Relaxed structures: NiSnF6

In NiSnF6, one Sn atom in 4 was replaced by In or Pt. All runs used one cell of 32 atoms, in which the atoms and the lattice relaxed.

NiSnF6 (R-3), spin-polarized, relaxed in r2SCAN (our DFT code):
{"group": "R-3", "cell": {"a": 5.076, "c": 13.835}, "sites": [["F", "18f", 0.0012, 0.3665, 0.2493], ["Ni", "3a", 0, 0, 0], ["Sn", "3b", 0, 0, 0.5]]}

NiSnF6 (R-3), spin-polarized, relaxed in PBEsol (our DFT code):
{"group": "R-3", "cell": {"a": 5.124, "c": 13.765}, "sites": [["F", "18f", 0.0007, 0.6299, 0.7502], ["Ni", "3a", 0, 0, 0], ["Sn", "3b", 0, 0, 0.5]]}

NiSnF6 (R-3), spin-polarized, relaxed in r2SCAN+rVV10 (our DFT code):
{"group": "R-3", "cell": {"a": 4.968, "c": 13.854}, "sites": [["F", "18f", 0.0006, 0.3531, 0.2494], ["Ni", "3a", 0, 0, 0], ["Sn", "3b", 0, 0, 0.5]]}

NiSnF6 (R-3), spin-polarized, relaxed in WC (SIESTA):
{"group": "R-3", "cell": {"a": 5.013, "c": 13.913}, "sites": [["F", "18f", 0.0033, 0.3499, 0.7497], ["Ni", "3a", 0, 0, 0], ["Sn", "3b", 0, 0, 0.5]]}

In substituting for Sn in NiSnF6 (R-3), 1 in 4, spin-polarized, relaxed in r2SCAN (our DFT code):
{"group": "R-3", "cell": {"a": 10.149, "c": 13.813}, "sites": [["F", "18f", 0.0002, 0.6828, 0.2488], ["F", "18f", 0.001, 0.8182, 0.7503], ["F", "18f", 0.0174, 0.167, 0.9163], ["F", "18f", 0.0197, 0.8442, 0.4126], ["In", "3b", 0, 0, 0.5], ["Ni", "3a", 0, 0, 0], ["Ni", "9e", 0, 0.5, 0], ["Sn", "9d", 0, 0.5, 0.5]]}

In substituting for Sn in NiSnF6 (R-3), 1 in 4, spin-polarized, relaxed in PBEsol (our DFT code):
{"group": "R-3", "cell": {"a": 10.242, "c": 13.758}, "sites": [["F", "18f", 0.0005, 0.8162, 0.7498], ["F", "18f", 0.001, 0.685, 0.2489], ["F", "18f", 0.019, 0.1659, 0.917], ["F", "18f", 0.0221, 0.8461, 0.4127], ["In", "3b", 0, 0, 0.5], ["Ni", "3a", 0, 0, 0], ["Ni", "9e", 0, 0.5, 0], ["Sn", "9d", 0, 0.5, 0.5]]}

In substituting for Sn in NiSnF6 (R-3), 1 in 4, spin-polarized, relaxed in r2SCAN+rVV10 (our DFT code):
{"group": "R-3", "cell": {"a": 9.929, "c": 13.835}, "sites": [["F", "18f", 0.0006, 0.8247, 0.7504], ["F", "18f", 0.0008, 0.6766, 0.2489], ["F", "18f", 0.0108, 0.1667, 0.9164], ["F", "18f", 0.0127, 0.8369, 0.4126], ["In", "3b", 0, 0, 0.5], ["Ni", "3a", 0, 0, 0], ["Ni", "9e", 0, 0.5, 0], ["Sn", "9d", 0, 0.5, 0.5]]}

In substituting for Sn in NiSnF6 (R-3), 1 in 4, spin-polarized, relaxed in HSE06 (our DFT code):
{"group": "R-3", "cell": {"a": 10.609, "c": 13.754}, "sites": [["F", "18f", 0.0012, 0.3018, 0.7511], ["F", "18f", 0.0019, 0.8019, 0.7503], ["F", "18f", 0.0336, 0.1681, 0.9155], ["F", "18f", 0.0375, 0.8624, 0.413], ["In", "3b", 0, 0, 0.5], ["Ni", "3a", 0, 0, 0], ["Ni", "9e", 0, 0.5, 0], ["Sn", "9d", 0, 0.5, 0.5]]}

In substituting for Sn in NiSnF6 (R-3), 1 in 4, spin-polarized, relaxed in WC (SIESTA):
{"group": "R-3", "cell": {"a": 10.021, "c": 13.887}, "sites": [["F", "18f", 0.001, 0.1733, 0.2505], ["F", "18f", 0.0022, 0.6744, 0.2497], ["F", "18f", 0.0071, 0.1644, 0.9174], ["F", "18f", 0.012, 0.8347, 0.4126], ["In", "3b", 0, 0, 0.5], ["Ni", "3a", 0, 0, 0], ["Ni", "9e", 0, 0.5, 0], ["Sn", "9d", 0, 0.5, 0.5]]}

Pt substituting for Sn in NiSnF6 (R-3), 1 in 4, spin-polarized, relaxed in r2SCAN (our DFT code):
{"group": "R-3", "cell": {"a": 10.056, "c": 13.795}, "sites": [["F", "18f", 0.001, 0.1813, 0.2487], ["F", "18f", 0.0018, 0.32, 0.749], ["F", "18f", 0.0114, 0.8473, 0.418], ["F", "18f", 0.0129, 0.1669, 0.9158], ["Ni", "3a", 0, 0, 0], ["Ni", "9e", 0, 0.5, 0], ["Pt", "3b", 0, 0, 0.5], ["Sn", "9d", 0, 0.5, 0.5]]}

Pt substituting for Sn in NiSnF6 (R-3), 1 in 4, spin-polarized, relaxed in PBEsol (our DFT code):
{"group": "R-3", "cell": {"a": 10.135, "c": 13.716}, "sites": [["F", "18f", 0.0012, 0.3181, 0.7482], ["F", "18f", 0.0022, 0.1835, 0.249], ["F", "18f", 0.0139, 0.1659, 0.9162], ["F", "18f", 0.0154, 0.8499, 0.4175], ["Ni", "3a", 0, 0, 0], ["Ni", "9e", 0, 0.5, 0], ["Pt", "3b", 0, 0, 0.5], ["Sn", "9d", 0, 0.5, 0.5]]}

Pt substituting for Sn in NiSnF6 (R-3), 1 in 4, spin-polarized, relaxed in r2SCAN+rVV10 (our DFT code):
{"group": "R-3", "cell": {"a": 9.863, "c": 13.803}, "sites": [["F", "18f", 0.0011, 0.1754, 0.2489], ["F", "18f", 0.0015, 0.3257, 0.7491], ["F", "18f", 0.0063, 0.8418, 0.4179], ["F", "18f", 0.007, 0.1667, 0.9159], ["Ni", "3a", 0, 0, 0], ["Ni", "9e", 0, 0.5, 0], ["Pt", "3b", 0, 0, 0.5], ["Sn", "9d", 0, 0.5, 0.5]]}

Pt substituting for Sn in NiSnF6 (R-3), 1 in 4, spin-polarized, relaxed in HSE06 (our DFT code):
{"group": "R-3", "cell": {"a": 10.459, "c": 13.745}, "sites": [["F", "18f", 0.0003, 0.195, 0.2482], ["F", "18f", 0.0028, 0.3065, 0.7492], ["F", "18f", 0.0223, 0.861, 0.4187], ["F", "18f", 0.0272, 0.168, 0.9155], ["Ni", "3a", 0, 0, 0], ["Ni", "9e", 0, 0.5, 0], ["Pt", "3b", 0, 0, 0.5], ["Sn", "9d", 0, 0.5, 0.5]]}

Pt substituting for Sn in NiSnF6 (R-3), 1 in 4, spin-polarized, relaxed in WC (SIESTA):
{"group": "R-3", "cell": {"a": 9.941, "c": 13.832}, "sites": [["F", "18f", 0.0005, 0.3279, 0.7474], ["F", "18f", 0.0028, 0.1645, 0.9167], ["F", "18f", 0.0032, 0.1738, 0.2498], ["F", "18f", 0.0082, 0.8422, 0.418], ["Ni", "3a", 0, 0, 0], ["Ni", "9e", 0, 0.5, 0], ["Pt", "3b", 0, 0, 0.5], ["Sn", "9d", 0, 0.5, 0.5]]}
